Relaxed structures: Ca3FeCu2O6

In Ca3FeCu2O6, every Ca atom was replaced by Sr or Cd. Each began in the structure of Ca3FeCu2O6, and the atoms and the lattice relaxed within its symmetry.

Ca3FeCu2O6 (C2/m), spin-polarized, relaxed in PBEsol (our DFT code):
{"group": "C2/m", "cell": {"a": 8.292, "b": 5.415, "c": 6.282, "beta": 100.48}, "sites": [["Ca", "2a", 0, 0, 0], ["Ca", "4i", 0.1661, 0.5, 0.6771], ["Cu", "4i", 0.1709, 0.5, 0.175], ["Fe", "2c", 0, 0, 0.5], ["O", "4e", 0.25, 0.25, 0], ["O", "8j", 0.0805, 0.2397, 0.3412]]}

Ca3FeCu2O6 (C2/m), spin-polarized, relaxed in HSE12s (our DFT code) (doubtful):
{"group": "C2/m", "cell": {"a": 8.381, "b": 5.482, "c": 6.335, "beta": 100.79}, "sites": [["Ca", "2a", 0, 0, 0], ["Ca", "4i", 0.1662, 0.5, 0.6713], ["Cu", "4i", 0.1693, 0.5, 0.1683], ["Fe", "2c", 0, 0, 0.5], ["O", "4e", 0.25, 0.25, 0], ["O", "8j", 0.0839, 0.2523, 0.3312]]}

Ca3FeCu2O6 (C2/m), spin-polarized, relaxed in AM05 (SIESTA):
{"group": "C2/m", "cell": {"a": 8.339, "b": 5.446, "c": 6.315, "beta": 100.53}, "sites": [["Ca", "2a", 0, 0, 0], ["Ca", "4i", 0.1661, 0.5, 0.6774], ["Cu", "4i", 0.1725, 0.5, 0.1769], ["Fe", "2c", 0, 0, 0.5], ["O", "4e", 0.25, 0.25, 0], ["O", "8j", 0.0804, 0.2392, 0.3418]]}

Sr3FeCu2O6 (C2/m), spin-polarized, relaxed in HSE06 (our DFT code):
{"group": "C2/m", "cell": {"a": 8.841, "b": 5.584, "c": 6.564, "beta": 97.5}, "sites": [["Cu", "4i", 0.1687, 0.5, 0.1683], ["Fe", "2c", 0, 0, 0.5], ["O", "4e", 0.25, 0.25, 0], ["O", "8j", 0.0786, 0.2349, 0.3456], ["Sr", "2a", 0, 0, 0], ["Sr", "4i", 0.1672, 0.5, 0.6741]]}

Sr3FeCu2O6 (C2/m), spin-polarized, relaxed in HSE12s (our DFT code) (doubtful):
{"group": "C2/m", "cell": {"a": 8.834, "b": 5.58, "c": 6.549, "beta": 97.62}, "sites": [["Cu", "4i", 0.1685, 0.5, 0.168], ["Fe", "2c", 0, 0, 0.5], ["O", "4e", 0.25, 0.25, 0], ["O", "8j", 0.0842, 0.2521, 0.3318], ["Sr", "2a", 0, 0, 0], ["Sr", "4i", 0.1666, 0.5, 0.6702]]}

Cd3FeCu2O6 (C2/m), spin-polarized, unstable to distortion according to a learned potential, relaxed in r2SCAN (our DFT code):
{"group": "C2/m", "cell": {"a": 8.254, "b": 5.446, "c": 6.305, "beta": 101.27}, "sites": [["Cd", "2a", 0, 0, 0], ["Cd", "4i", 0.1656, 0.5, 0.6771], ["Cu", "4i", 0.1684, 0.5, 0.1713], ["Fe", "2c", 0, 0, 0.5], ["O", "4e", 0.25, 0.25, 0], ["O", "8j", 0.0812, 0.2436, 0.3396]]}

Cd3FeCu2O6 (C2/m), spin-polarized, unstable to distortion according to a learned potential, relaxed in HSE06 (our DFT code) (doubtful):
{"group": "C2/m", "cell": {"a": 8.317, "b": 5.489, "c": 6.32, "beta": 101.58}, "sites": [["Cd", "2a", 0, 0, 0], ["Cd", "4i", 0.1659, 0.5, 0.672], ["Cu", "4i", 0.1693, 0.5, 0.1685], ["Fe", "2c", 0, 0, 0.5], ["O", "4e", 0.25, 0.25, 0], ["O", "8j", 0.0835, 0.2528, 0.3309]]}

Cd3FeCu2O6 (C2/m), spin-polarized, unstable to distortion according to a learned potential, relaxed in HSE12s (our DFT code) (doubtful):
{"group": "C2/m", "cell": {"a": 8.289, "b": 5.473, "c": 6.291, "beta": 101.8}, "sites": [["Cd", "2a", 0, 0, 0], ["Cd", "4i", 0.1659, 0.5, 0.671], ["Cu", "4i", 0.1691, 0.5, 0.1676], ["Fe", "2c", 0, 0, 0.5], ["O", "4e", 0.25, 0.25, 0], ["O", "8j", 0.0838, 0.2531, 0.3305]]}

Cd3FeCu2O6 (C2/m), spin-polarized, unstable to distortion according to a learned potential, relaxed in AM05 (SIESTA):
{"group": "C2/m", "cell": {"a": 8.248, "b": 5.449, "c": 6.308, "beta": 101.48}, "sites": [["Cd", "2a", 0, 0, 0], ["Cd", "4i", 0.1648, 0.5, 0.6795], ["Cu", "4i", 0.1719, 0.5, 0.1775], ["Fe", "2c", 0, 0, 0.5], ["O", "4e", 0.25, 0.25, 0], ["O", "8j", 0.0814, 0.2405, 0.3429]]}

Sr3FeCu2O6 (C2/m), held on the lattice of Ca3FeCu2O6, spin-polarized, relaxed in PBEsol (our DFT code):
{"group": "C2/m", "cell": {"a": 8.292, "b": 5.415, "c": 6.281, "beta": 100.48}, "sites": [["Cu", "4i", 0.171, 0.5, 0.1748], ["Fe", "2c", 0, 0, 0.5], ["O", "4e", 0.25, 0.25, 0], ["O", "8j", 0.0812, 0.2384, 0.3431], ["Sr", "2a", 0, 0, 0], ["Sr", "4i", 0.1656, 0.5, 0.6739]]}

Sr3FeCu2O6 (C2/m), held on the lattice of Ca3FeCu2O6, spin-polarized, relaxed in r2SCAN (our DFT code):
{"group": "C2/m", "cell": {"a": 8.346, "b": 5.448, "c": 6.316, "beta": 100.47}, "sites": [["Cu", "4i", 0.1693, 0.5, 0.1717], ["Fe", "2c", 0, 0, 0.5], ["O", "4e", 0.25, 0.25, 0], ["O", "8j", 0.0812, 0.2392, 0.3426], ["Sr", "2a", 0, 0, 0], ["Sr", "4i", 0.1659, 0.5, 0.6733]]}

Sr3FeCu2O6 (C2/m), held on the lattice of Ca3FeCu2O6, spin-polarized, relaxed in HSE06 (our DFT code):
{"group": "C2/m", "cell": {"a": 8.371, "b": 5.475, "c": 6.342, "beta": 100.57}, "sites": [["Cu", "4i", 0.1688, 0.5, 0.1712], ["Fe", "2c", 0, 0, 0.5], ["O", "4e", 0.25, 0.25, 0], ["O", "8j", 0.08, 0.2361, 0.3456], ["Sr", "2a", 0, 0, 0], ["Sr", "4i", 0.1661, 0.5, 0.6746]]}

Sr3FeCu2O6 (C2/m), held on the lattice of Ca3FeCu2O6, spin-polarized, relaxed in HSE12s (our DFT code) (doubtful):
{"group": "C2/m", "cell": {"a": 8.379, "b": 5.482, "c": 6.335, "beta": 100.78}, "sites": [["Cu", "4i", 0.1694, 0.5, 0.1686], ["Fe", "2c", 0, 0, 0.5], ["O", "4e", 0.25, 0.25, 0], ["O", "8j", 0.0846, 0.2521, 0.3322], ["Sr", "2a", 0, 0, 0], ["Sr", "4i", 0.1662, 0.5, 0.6697]]}
